Tetragonal Ba4Mg4CuAg3 from first principles

This crystal was built from BaMgAu (P4/nmm) by replacing Au by Cu, then replacing 75% of the Cu by Ag in an ordered pattern.

We optimised the atoms and lattice with plane-wave r2SCAN in our DFT code, keeping the symmetry. For comparison we relaxed it with the hybrid HSE12s (our DFT code) and PBEsol (our DFT code).

Computing times, on virtual CPUs of a shared AMD EPYC server
Method | k-points | One run
r2SCAN (our DFT code) | 6×6×6 | 2.7 min on 1 CPU
PBEsol (our DFT code) | 6×6×6 | 1.7 min on 1 CPU
r2SCAN+SOC (our DFT code) | 6×6×6 | 2.4 min on 4 CPUs
HSE12s (our DFT code) | 6×6×6 | 58 s on 16 CPUs
One run is the wall time to compute the 12-atom cell from scratch, at fixed geometry with those k-points, plus any analysis of its bands, orbitals and charges, which differs between methods.

HSE12s tends to make a metal's bands too wide and its moments too large, so a GGA is often nearer to measurement. HSE12s is a refit of the screened hybrid HSE06, with more exact exchange of half the range. The density of states is a broadened average over interpolated bands, and can be 20% or more from the value at the Fermi level itself.

data_Ba4Mg4CuAg3
_symmetry_space_group_name_H-M 'I4mm'
_symmetry_Int_Tables_number 107
_cell_length_a 6.518
_cell_length_b 6.518
_cell_length_c 17.792
_cell_angle_alpha 90
_cell_angle_beta 90
_cell_angle_gamma 90
loop_
_atom_site_label
_atom_site_fract_x
_atom_site_fract_y
_atom_site_fract_z
Mg1 0.2548 0.2548 0.2518
Ba1 0 0.5 0.4151
Ba2 0 0 0.5828
Ba3 0 0 0.0856
Ag1 0 0.5 0.1544
Ag2 0 0 0.3452
Cu1 0 0 0.8405

At 0 K, r2SCAN finds no imaginary vibration at the zone centre. Its r2SCAN energy of mixing from BaMgCu and BaMgAg in the P4/nmm structure is +3 meV/atom.

Property | Method and value
Formation energy (eV/atom) | r2SCAN gives −0.141, PBEsol gives −0.149
Volume per atom (Å³) | r2SCAN gives 31.50, HSE12s gives 32.79, PBEsol gives 29.69
Bulk modulus (GPa) | PBEsol gives 23
Density of states within 0.4 eV of E_F (states/eV per atom) | r2SCAN gives 0.72, HSE12s gives 0.70, PBEsol gives 0.77
Shear modulus (GPa) | PBEsol gives 9
Debye temperature from elasticity (K) | PBEsol gives 150

It has no band gap in r2SCAN. It has none in HSE12s either. Local-orbital PBEsol in the program CP2K has no result, as it failed a test of convergence.